Relaxed structures: TaWCN

Films of TaWCN with (11-20) faces were cut to different thicknesses. Each has the bulk's composition, and bare surfaces. The in-plane lattice was held at the bulk's, and all atoms relaxed.

TaWCN (P-6m2), relaxed in PBEsol:
{"group": "P-6m2", "cell": {"a": 2.918, "c": 11.423}, "sites": [["C", "2i", "2/3", "1/3", 0.122], ["N", "2i", "2/3", "1/3", 0.3821], ["Ta", "2g", 0, 0, 0.2482], ["W", "1a", 0, 0, 0], ["W", "1b", 0, 0, 0.5]]}

The (11-20) surface of TaWCN (P-6m2), 4.4 Å film, relaxed in r2SCAN:
24
Lattice="11.4788 0 0 0 5.0777 0 0 0 15.9182" pbc="T T F"
Ta 2.889 2.68 6.548
Ta 8.59 2.68 6.548
W 0 2.643 6.611
C 1.402 4.132 6.623
N 4.376 4.122 6.638
N 7.103 4.122 6.638
C 10.077 4.132 6.623
W 5.739 2.625 6.652
W 5.739 0.038 7.959
W 0 0.052 7.959
N 4.33 1.642 7.959
N 7.148 1.642 7.959
C 1.467 1.696 7.959
C 10.012 1.696 7.959
Ta 2.874 5.027 7.959
Ta 8.605 5.027 7.959
W 0 2.643 9.307
W 5.739 2.625 9.266
C 1.402 4.132 9.296
N 4.376 4.122 9.28
N 7.103 4.122 9.28
C 10.077 4.132 9.296
Ta 2.889 2.68 9.37
Ta 8.59 2.68 9.37

The (11-20) surface of TaWCN (P-6m2), 4.4 Å film, relaxed in PBEsol:
24
Lattice="11.4228 0 0 0 5.0544 0 0 0 15.9182" pbc="T T F"
W 0 2.623 6.612
Ta 2.87 2.655 6.56
Ta 8.553 2.655 6.56
C 1.393 4.113 6.637
N 4.352 4.107 6.645
N 7.071 4.107 6.645
C 10.029 4.113 6.637
W 5.711 2.617 6.664
W 0 0.048 7.959
W 5.711 0.035 7.959
N 4.31 1.639 7.959
N 7.113 1.639 7.959
C 1.448 1.697 7.959
C 9.975 1.697 7.959
Ta 2.864 5.014 7.959
Ta 8.559 5.014 7.959
W 0 2.623 9.306
W 5.711 2.617 9.254
C 1.393 4.113 9.281
N 4.352 4.107 9.273
N 7.071 4.107 9.273
C 10.029 4.113 9.281
Ta 2.87 2.655 9.358
Ta 8.553 2.655 9.358

The (11-20) surface of TaWCN (P-6m2), 5.8 Å film, relaxed in r2SCAN:
32
Lattice="11.4788 0 0 0 5.0777 0 0 0 17.3773" pbc="T T F"
Ta 2.885 2.659 6.545
Ta 8.593 2.659 6.545
W 0 2.684 6.62
C 1.42 4.119 6.632
C 10.059 4.119 6.632
W 5.739 2.648 6.687
N 4.367 4.111 6.667
N 7.111 4.111 6.667
W 0 0.015 7.945
W 5.739 0.013 7.936
C 1.435 1.697 7.903
N 4.355 1.67 7.943
N 7.124 1.67 7.943
C 10.044 1.697 7.903
Ta 2.873 5.068 7.919
Ta 8.606 5.068 7.919
W 0 2.554 9.432
W 5.739 2.551 9.442
N 4.355 4.208 9.434
N 7.124 4.208 9.434
Ta 2.873 2.529 9.458
Ta 8.606 2.529 9.458
C 1.435 4.236 9.474
C 10.044 4.236 9.474
W 5.739 0.109 10.69
C 1.42 1.58 10.745
N 4.367 1.572 10.71
N 7.111 1.572 10.71
C 10.059 1.58 10.745
W 0 0.145 10.758
Ta 2.885 0.12 10.833
Ta 8.593 0.12 10.833

The (11-20) surface of TaWCN (P-6m2), 5.8 Å film, relaxed in PBEsol:
32
Lattice="11.4228 0 0 0 5.0544 0 0 0 17.3773" pbc="T T F"
Ta 2.863 2.635 6.554
Ta 8.56 2.635 6.554
W 0 2.662 6.624
C 1.412 4.103 6.641
C 10.011 4.103 6.641
W 5.711 2.625 6.701
N 4.343 4.083 6.674
N 7.079 4.083 6.674
W 0 0.019 7.95
W 5.711 0.015 7.93
C 1.425 1.702 7.926
C 9.998 1.702 7.926
Ta 2.862 5.05 7.918
Ta 8.561 5.05 7.918
N 4.331 1.669 7.961
N 7.092 1.669 7.961
W 0 2.546 9.428
W 5.711 2.542 9.447
N 4.331 4.196 9.416
N 7.092 4.196 9.416
Ta 2.862 2.523 9.459
Ta 8.561 2.523 9.459
C 1.425 4.229 9.451
C 9.998 4.229 9.451
W 5.711 0.098 10.677
C 1.412 1.576 10.736
N 4.343 1.556 10.704
N 7.079 1.556 10.704
C 10.011 1.576 10.736
W 0 0.134 10.753
Ta 2.863 0.108 10.823
Ta 8.56 0.108 10.823

The (11-20) surface of TaWCN (P-6m2), 7.3 Å film, relaxed in r2SCAN:
40
Lattice="11.4788 0 0 0 5.0777 0 0 0 18.8364" pbc="T T F"
Ta 2.874 2.665 6.528
Ta 8.605 2.665 6.528
W 0 2.663 6.593
C 1.414 4.118 6.617
C 10.065 4.118 6.617
W 5.739 2.633 6.679
N 4.372 4.104 6.668
N 7.107 4.104 6.668
W 0 0.025 7.949
W 5.739 0.015 7.949
C 1.427 1.695 7.903
C 10.052 1.695 7.903
Ta 2.864 5.067 7.915
Ta 8.614 5.067 7.915
N 4.375 1.668 7.977
N 7.104 1.668 7.977
Ta 2.87 2.54 9.418
W 5.739 2.509 9.418
Ta 8.609 2.54 9.418
W 0 2.552 9.418
N 4.379 4.244 9.418
N 7.099 4.244 9.418
C 1.419 4.261 9.418
C 10.059 4.261 9.418
W 0 0.025 10.888
W 5.739 0.015 10.888
C 1.427 1.695 10.934
N 4.375 1.668 10.859
N 7.104 1.668 10.859
C 10.052 1.695 10.934
Ta 2.864 5.067 10.921
Ta 8.614 5.067 10.921
W 5.739 2.633 12.158
W 0 2.663 12.243
C 1.414 4.118 12.22
N 4.372 4.104 12.169
N 7.107 4.104 12.169
C 10.065 4.118 12.22
Ta 2.874 2.665 12.308
Ta 8.605 2.665 12.308

The (11-20) surface of TaWCN (P-6m2), 7.3 Å film, relaxed in PBEsol:
40
Lattice="11.4228 0 0 0 5.0544 0 0 0 18.8364" pbc="T T F"
Ta 2.858 2.638 6.542
Ta 8.565 2.638 6.542
W 0 2.639 6.601
C 1.406 4.097 6.634
C 10.017 4.097 6.634
W 5.711 2.618 6.691
N 4.349 4.084 6.676
N 7.074 4.084 6.676
C 1.417 1.694 7.924
C 10.006 1.694 7.924
Ta 2.856 5.046 7.915
Ta 8.567 5.046 7.915
W 0 0.025 7.956
W 5.711 0.015 7.951
N 4.35 1.665 7.989
N 7.073 1.665 7.989
W 0 2.544 9.418
Ta 2.86 2.537 9.418
W 5.711 2.502 9.418
Ta 8.563 2.537 9.418
C 1.412 4.247 9.418
N 4.353 4.232 9.418
N 7.07 4.232 9.418
C 10.011 4.247 9.418
N 4.35 1.665 10.848
N 7.073 1.665 10.848
W 0 0.025 10.88
W 5.711 0.015 10.885
C 1.417 1.694 10.912
C 10.006 1.694 10.912
Ta 2.856 5.046 10.921
Ta 8.567 5.046 10.921
W 5.711 2.618 12.146
W 0 2.639 12.235
C 1.406 4.097 12.202
N 4.349 4.084 12.16
N 7.074 4.084 12.16
C 10.017 4.097 12.202
Ta 2.858 2.638 12.294
Ta 8.565 2.638 12.294
